Tetragonal Mg4NPCl2 from first principles

The starting structure is that of Mg2NF (I4_1/amd), with half of the N replaced by P and F replaced by Cl in one ordered arrangement.

VASP relaxed the cell in PBEsol, with PBE PAW potentials (N, Mg, P, Cl), a 520 eV cutoff, Gaussian smearing of 0.02 eV. That geometry also served for the hybrid HSE06@PBE (GPAW). A copy was also relaxed with the machine-learned potential PET-OMAD-S.

Computing times, on virtual CPUs of a shared server
Method | k-points | One run
PBEsol (VASP) | 6×6×6 | not given
r2SCAN+D3(BJ) (VASP) | 6×6×6 | not given
HSE06@PBE (GPAW) | 3×3×3 | 3.9 min on 2 CPUs
PET-OMAD-S | n/a | under 1 s on 1 CPU
One run is the wall time to compute the 8-atom cell from scratch, at fixed geometry with those k-points, plus any analysis of its bands, orbitals and charges, which differs between methods.

A machine-learned potential finds that this structure, once disturbed, distorts and gains at least 46 meV per atom. The formation energy's elemental references include orthorhombic P.

Property | PBEsol | HSE06@PBE | PET-OMAD-S
Band gap (eV) | 1.56 | 2.60 | n/a
Formation energy (eV/atom) | −1.038 | n/a | −1.033
Volume per atom (Å³) | 16.97 | n/a | 16.95
Harmonic-mean electron mass (m_e) | 0.232 | n/a | n/a

In PBEsol the gap is indirect.

At 0 K, PET-OMAD-S finds it unstable, with imaginary vibration at the zone centre (down to 158i cm⁻¹).

The crystal is tetragonal (I-4m2). Its primitive cell in JSON:
{"lattice_angstrom": [[0.0, -4.9178, 0.0], [-4.9178, 0.0, 0.0], [2.4589, -2.4589, -5.6125]], "species": ["N", "Mg", "Mg", "Mg", "Mg", "P", "Cl", "Cl"], "fractional": [[0.75, 0.75, 0.5], [0.226, 0.774, 0.5479], [0.9322, 0.5678, 0.1357], [0.5678, 0.9322, 0.8643], [0.774, 0.226, 0.4521], [0.0, 0.0, 0.0], [0.5, 0.5, 0.0], [0.25, 0.25, 0.5]]}